Relaxed structures: GeO2

A uniaxial stress strained GeO2 along [100]. Positive strain is tensile. The atoms and the rest of the lattice relaxed, so that the only stress is the imposed one.

GeO2 (P42/mnm), -0.8% uniaxial strain along [100], relaxed in PBEsol (VASP):
{"group": "Pnnm", "cell": {"a": 4.391, "b": 4.444, "c": 2.89}, "sites": [["Ge", "2a", 0, 0, 0], ["O", "4g", 0.1966, 0.8087, 0.5]]}

GeO2 (P42/mnm), -0.8% uniaxial strain along [100], relaxed in LDA (CP2K):
{"group": "Pnnm", "cell": {"a": 4.335, "b": 4.39, "c": 2.855}, "sites": [["Ge", "2a", 0, 0, 0], ["O", "4g", 0.1976, 0.8105, 0.5]]}

GeO2 (P42/mnm), +0.8% uniaxial strain along [100], relaxed in PBEsol (VASP):
{"group": "Pnnm", "cell": {"a": 4.409, "b": 4.462, "c": 2.883}, "sites": [["Ge", "2a", 0, 0, 0], ["O", "4g", 0.1963, 0.809, 0.5]]}

GeO2 (P42/mnm), +0.8% uniaxial strain along [100], relaxed in LDA (CP2K):
{"group": "Pnnm", "cell": {"a": 4.349, "b": 4.404, "c": 2.849}, "sites": [["Ge", "2a", 0, 0, 0], ["O", "4g", 0.1973, 0.8107, 0.5]]}

GeO2 (P42/mnm), +1.6% uniaxial strain along [100], relaxed in PBEsol (VASP):
{"group": "Pnnm", "cell": {"a": 4.392, "b": 4.497, "c": 2.879}, "sites": [["Ge", "2a", 0, 0, 0], ["O", "4g", 0.1986, 0.8116, 0.5]]}

GeO2 (P42/mnm), +1.6% uniaxial strain along [100], relaxed in LDA (CP2K):
{"group": "Pnnm", "cell": {"a": 4.333, "b": 4.439, "c": 2.845}, "sites": [["Ge", "2a", 0, 0, 0], ["O", "4g", 0.199, 0.8127, 0.5]]}

GeO2 (P42/mnm), +1.6% uniaxial strain along [100], other dimensions held, relaxed in PBEsol (VASP):
{"group": "Pnnm", "cell": {"a": 4.426, "b": 4.497, "c": 2.887}, "sites": [["Ge", "2a", 0, 0, 0], ["O", "4g", 0.1964, 0.8101, 0.5]]}

GeO2 (P42/mnm), +1.6% uniaxial strain along [100], other dimensions held, relaxed in LDA (CP2K):
{"group": "Pnnm", "cell": {"a": 4.369, "b": 4.439, "c": 2.853}, "sites": [["Ge", "2a", 0, 0, 0], ["O", "4g", 0.1964, 0.811, 0.5]]}
